Crystal record: CsNa3Au2Sb2 (Pm)

CsNa3Au2Sb2 was derived from CsRb3Au2Sb2 (Pm) by replacing Rb by Na.

Method
r2SCAN: meta-GGA DFT (our DFT code), gave the structure
HSE06: hybrid DFT (our DFT code), at the r2SCAN geometry
PBEsol: plane-wave DFT (our DFT code), relaxed for itself

Computing times, on virtual CPUs of a shared AMD EPYC server
Method | k-points | One run
r2SCAN (our DFT code) | 4×4×4 | 80 s on 1 CPU
PBEsol (our DFT code) | 4×4×4 | 55 s on 1 CPU
r2SCAN+D3(BJ)-ATM (our DFT code) | 4×4×4 | 50 s on 1 CPU
r2SCAN0 (VASP) | 2×2×2 | not given
HSE06 (our DFT code) | 2×2×2 | 44 s on 1 CPU
One run is the wall time to compute the 8-atom cell from scratch, at fixed geometry with those k-points, plus any analysis of its bands, orbitals and charges, which differs between methods.

Spin-orbit coupling is left out of the properties listed below, though the crystal holds Sb.

Structure
data_CsNa3Au2Sb2
_symmetry_space_group_name_H-M 'Pm'
_symmetry_Int_Tables_number 6
_cell_length_a 6.093
_cell_length_b 6.081
_cell_length_c 7.154
_cell_angle_alpha 90
_cell_angle_beta 110.11
_cell_angle_gamma 90
loop_
_atom_site_label
_atom_site_fract_x
_atom_site_fract_y
_atom_site_fract_z
Na1 0.3295 0 0.6759
Na2 0.0018 0.5 0.3683
Na3 0.666 0.5 0.6256
Sb1 0.7462 0 0.4638
Sb2 0.2811 0.5 0.8399
Cs1 0.9786 0 0.0167
Au1 0.5309 0.261 0.1576

Stability
At 0 K, r2SCAN finds no imaginary vibration at the zone centre, though the machine-learned potential MACE-MPA-0 finds a vibration that is very soft or unstable.

Properties
Band gap (eV): r2SCAN gives 0.46, HSE06 gives 0.62, PBEsol gives 0.24
Formation energy (eV/atom): r2SCAN gives −0.499, PBEsol gives −0.378
Volume per atom (Å³): r2SCAN gives 31.12, PBEsol gives 29.76
Bulk modulus (GPa): PBEsol gives 18

In r2SCAN the gap is indirect. r2SCAN0 typically makes a semiconductor's gap 0.7 eV too wide. The hybrid r2SCAN0 in the program VASP disagrees on the band gap, giving 1.46 eV. Local-orbital optB88-vdW in the program CP2K has no result, as it failed a test of convergence. mBEEF in the program VASP has no result, as its relaxation didn't settle in 14 steps.